Relaxed structures: Li7TaO6

A uniaxial stress strained Li7TaO6 along [1-100]. Positive strain is tensile. Indices refer to the conventional cell of the ordered crystal (R3). The atoms and the rest of the lattice relaxed, so that the only stress is the imposed one.

Li7TaO6 (R3), -1.5% uniaxial strain along [1-100], relaxed in PBEsol (VASP):
14
Lattice="-1.5669 -4.8719 -2.7855 3.1513 -4.8733 -0.0074 -1.5677 -4.864 2.772" pbc="T T T"
O -0.152 -6.065 -2.041
Li -0.289 -8.058 -1.947
O 1.417 -8.583 -1.15
Li 1.32 -6.575 -1.05
O -1.652 -8.545 -0.678
Li -1.525 -6.537 -0.644
Li -0.009 -9.569 0.014
Ta -0.003 -0.017 -0.003
Li 1.803 -8.072 0.692
O 1.805 -6.088 0.818
Li -1.493 -8.04 1.209
O -1.611 -6.048 1.155
Li 0.242 -6.563 1.675
O 0.258 -8.558 1.809

Li7TaO6 (R3), -0.75% uniaxial strain along [1-100], relaxed in PBEsol (VASP):
14
Lattice="-1.5819 -4.8621 -2.7756 3.1725 -4.8628 -0.0036 -1.5821 -4.8581 2.7687" pbc="T T T"
O -0.169 -6.056 -2.023
Li -0.295 -8.045 -1.938
O 1.423 -8.557 -1.141
Li 1.324 -6.553 -1.045
O -1.673 -8.538 -0.675
Li -1.545 -6.534 -0.637
Li -0.005 -9.547 0.007
Ta -0.001 -0.018 -0.002
Li 1.812 -8.052 0.698
O 1.818 -6.068 0.83
Li -1.506 -8.036 1.217
O -1.627 -6.048 1.159
Li 0.24 -6.548 1.672
O 0.262 -8.545 1.806

Li7TaO6 (R3), +0.75% uniaxial strain along [1-100], relaxed in PBEsol (VASP):
14
Lattice="-1.6116 -4.8417 -2.7563 3.2147 -4.8407 0.0032 -1.6119 -4.8455 2.763" pbc="T T T"
O -0.203 -6.037 -1.989
Li -0.308 -8.018 -1.92
O 1.434 -8.505 -1.124
Li 1.331 -6.509 -1.036
O -1.717 -8.524 -0.667
Li -1.585 -6.528 -0.623
Li 0.007 -9.499 -0.006
Ta 0.001 -0.019 0.002
Li 1.83 -8.01 0.708
O 1.842 -6.026 0.853
Li -1.533 -8.026 1.233
O -1.662 -6.045 1.168
Li 0.235 -6.514 1.667
O 0.27 -8.517 1.8

Li7TaO6 (R3), +1.5% uniaxial strain along [1-100], relaxed in PBEsol (VASP):
14
Lattice="-1.6263 -4.8315 -2.7469 3.2356 -4.8292 0.006 -1.6272 -4.8389 2.7605" pbc="T T T"
O -0.221 -6.028 -1.972
Li -0.315 -8.004 -1.913
O 1.439 -8.479 -1.117
Li 1.333 -6.487 -1.032
O -1.739 -8.517 -0.664
Li -1.605 -6.525 -0.616
Li 0.016 -9.476 -0.011
Ta 0.002 -0.02 0.003
Li 1.839 -7.988 0.713
O 1.854 -6.004 0.863
Li -1.547 -8.021 1.24
O -1.68 -6.042 1.173
Li 0.232 -6.495 1.665
O 0.273 -8.502 1.797

Li7TaO6 (R3), +1.5% uniaxial strain along [1-100], other dimensions held, relaxed in PBEsol (VASP):
14
Lattice="-1.6208 -4.8519 -2.7658 3.2415 -4.8519 0 -1.6208 -4.8519 2.7658" pbc="T T T"
O -0.213 -6.052 -1.994
Li -0.304 -8.037 -1.933
O 1.449 -8.522 -1.137
Li 1.342 -6.519 -1.048
O -1.729 -8.545 -0.674
Li -1.597 -6.544 -0.626
Li 0.021 -9.506 -0.017
Ta 0.001 -0.022 0.002
Li 1.85 -8.022 0.705
O 1.863 -6.034 0.853
Li -1.539 -8.046 1.233
O -1.671 -6.057 1.173
Li 0.242 -6.52 1.667
O 0.285 -8.535 1.796
